Relaxed structures: CaMg3Zn

Films of CaMg3Zn with (010) faces were cut to different thicknesses. Each has the bulk's composition, and bare surfaces. Indices refer to the conventional cell of the ordered crystal (P21/m). The in-plane lattice was held at the bulk's, and all atoms relaxed.

CaMg3Zn (P21/m), relaxed in PBEsol:
{"group": "P2_1/m", "cell": {"a": 7.241, "b": 4.258, "c": 8.104, "beta": 105.98}, "sites": [["Ca", "2e", 0.1873, 0.75, 0.175], ["Mg", "2e", 0.0926, 0.75, 0.6458], ["Mg", "2e", 0.3443, 0.25, 0.9008], ["Mg", "2e", 0.3527, 0.25, 0.5254], ["Zn", "2e", 0.4938, 0.75, 0.7504]]}

The (010) surface of CaMg3Zn (P21/m), 4.3 Å film, relaxed in r2SCAN:
10
Lattice="8.1362 0.0311 0 -2.0237 7.0094 0 0 0 15.1365" pbc="T T F"
Mg 3.516 2.445 6.523
Ca 5.071 5.771 6.547
Mg 6.695 2.397 6.584
Zn 1.007 3.551 6.611
Mg 1.042 6.35 6.595
Mg 5.07 0.69 8.541
Zn 5.105 3.49 8.526
Ca 1.041 1.269 8.59
Mg -0.582 4.644 8.553
Mg 2.597 4.596 8.614

The (010) surface of CaMg3Zn (P21/m), 4.3 Å film, relaxed in PBEsol:
10
Lattice="8.0973 0.0267 0 -2.0176 6.9496 0 0 0 15.1365" pbc="T T F"
Mg 3.5 2.426 6.51
Mg 6.657 2.355 6.568
Zn 0.996 3.516 6.609
Ca 5.05 5.718 6.564
Mg 1.031 6.303 6.567
Zn 5.084 3.461 8.528
Mg 5.049 0.673 8.569
Ca 1.029 1.258 8.572
Mg 2.58 4.55 8.627
Mg -0.577 4.622 8.569

The (010) surface of CaMg3Zn (P21/m), 6.4 Å film, relaxed in r2SCAN:
15
Lattice="8.1362 0.0311 0 -2.0237 7.0094 0 0 0 17.2731" pbc="T T F"
Mg 3.537 2.443 6.579
Mg 6.645 2.421 6.616
Zn 0.985 3.574 6.581
Ca 5.053 5.751 6.561
Mg 1.092 6.356 6.606
Mg 5.112 0.661 8.637
Ca 1.04 1.262 8.637
Zn 5.084 3.508 8.637
Mg 2.577 4.59 8.637
Mg -0.566 4.675 8.637
Mg 3.537 2.443 10.694
Mg 6.645 2.421 10.657
Zn 0.985 3.574 10.692
Ca 5.053 5.751 10.713
Mg 1.092 6.356 10.667

The (010) surface of CaMg3Zn (P21/m), 6.4 Å film, relaxed in PBEsol:
15
Lattice="8.0973 0.0267 0 -2.0176 6.9496 0 0 0 17.2731" pbc="T T F"
Mg 3.518 2.429 6.56
Mg 6.62 2.375 6.613
Zn 0.981 3.538 6.587
Ca 5.047 5.704 6.595
Mg 1.055 6.307 6.573
Mg 5.073 0.644 8.637
Ca 1.049 1.257 8.637
Zn 5.055 3.464 8.637
Mg -0.567 4.645 8.637
Mg 2.564 4.562 8.637
Mg 3.518 2.429 10.713
Mg 6.62 2.375 10.66
Zn 0.981 3.538 10.686
Ca 5.047 5.704 10.678
Mg 1.055 6.307 10.7

The (010) surface of CaMg3Zn (P21/m), 8.5 Å film, relaxed in r2SCAN:
20
Lattice="8.1362 0.0311 0 -2.0237 7.0094 0 0 0 19.4096" pbc="T T F"
Mg 3.539 2.485 6.533
Mg 6.645 2.446 6.615
Zn 0.985 3.542 6.556
Ca 5.071 5.725 6.585
Mg 1.08 6.328 6.594
Mg 5.056 0.671 8.644
Zn 5.085 3.504 8.624
Ca 1.07 1.286 8.656
Mg -0.534 4.621 8.687
Mg 2.559 4.556 8.668
Mg 6.646 2.419 10.722
Mg 3.553 2.484 10.742
Zn 1.027 3.537 10.785
Ca 5.043 5.755 10.754
Mg 1.056 6.37 10.766
Mg 5.033 0.713 12.816
Ca 1.042 1.315 12.825
Mg -0.533 4.594 12.795
Zn 5.127 3.499 12.854
Mg 2.574 4.555 12.876

The (010) surface of CaMg3Zn (P21/m), 8.5 Å film, relaxed in PBEsol:
20
Lattice="8.0973 0.0267 0 -2.0176 6.9496 0 0 0 19.4096" pbc="T T F"
Mg 3.516 2.47 6.532
Mg 6.615 2.401 6.608
Zn 0.973 3.513 6.57
Ca 5.063 5.677 6.614
Mg 1.044 6.287 6.574
Mg 5.042 0.649 8.64
Zn 5.06 3.465 8.632
Ca 1.057 1.278 8.662
Mg 2.547 4.525 8.667
Mg -0.541 4.6 8.692
Mg 6.621 2.376 10.718
Mg 3.532 2.451 10.743
Ca 5.023 5.699 10.748
Zn 1.02 3.511 10.778
Mg 1.038 6.327 10.769
Mg 5.036 0.689 12.835
Ca 1.017 1.3 12.796
Zn 5.107 3.464 12.84
Mg -0.535 4.576 12.801
Mg 2.564 4.507 12.877
